Computed properties of Bi4Sb3Se (Pm)

Bi4Sb3Se was built from Bi4As3Se (Pm) by replacing As by Sb.

Structure relaxed by PBEsol in our DFT code. Relaxed separately: the hybrid HSE06 (our DFT code).

Computing times, on virtual CPUs of a shared AMD EPYC server
Method | k-points | One run
PBEsol (our DFT code) | 5×8×5 | 2.8 min on 1 CPU
OFR2 (VASP) | 5×8×5 | not given
HSE06 (our DFT code) | 4×7×4 | 98 s on 6 CPUs
One run is the wall time to compute the 8-atom cell from scratch, at fixed geometry with those k-points, plus any analysis of its bands, orbitals and charges, which differs between methods.

HSE06 tends to make a metal's bands too wide and its moments too large, so a GGA is often nearer to measurement. The density of states is a broadened average over interpolated bands, and can be 20% or more from the value at the Fermi level itself.

The crystal is monoclinic (Pm). Its primitive cell in JSON:
{"lattice_angstrom": [[7.5709, 0.0, -0.1993], [0.0, 4.5276, 0.0], [-2.5062, 0.0, 7.1773]], "species": ["Sb", "Sb", "Sb", "Se", "Bi", "Bi", "Bi", "Bi"], "fractional": [[0.7776, 0.0, 0.2489], [0.2771, 0.0, 0.7487], [0.7847, 0.5, 0.7554], [0.294, 0.5, 0.2591], [0.0196, 0.0, 0.0071], [0.5102, 0.0, 0.4974], [0.0121, 0.5, 0.4896], [0.5071, 0.5, 0.9942]]}

Property | PBEsol | HSE06
Formation energy (eV/atom) | −0.035 | −0.008
Volume per atom (Å³) | 30.47 | 31.90
Bulk modulus (GPa) | 42 | n/a
Density of states at E_F (states/eV per atom) | 0.50 | 0.34
Shear modulus (GPa) | 14 | n/a
Debye temperature from elasticity (K) | 135 | n/a
Highest phonon at Γ (cm⁻¹) | 130 | 144

It has no band gap in PBEsol, and the states at the Fermi level are mainly Bi p. It has none in HSE06 either. r2SCAN in our DFT code has no result, as its relaxation didn't settle in 14 steps. The machine-learned potential MACE-MPA-0 has no result, as it relaxes the parent to another structure.

At 0 K, PBEsol finds no imaginary vibration at the zone centre, though HSE06 finds a vibration that is very soft or unstable.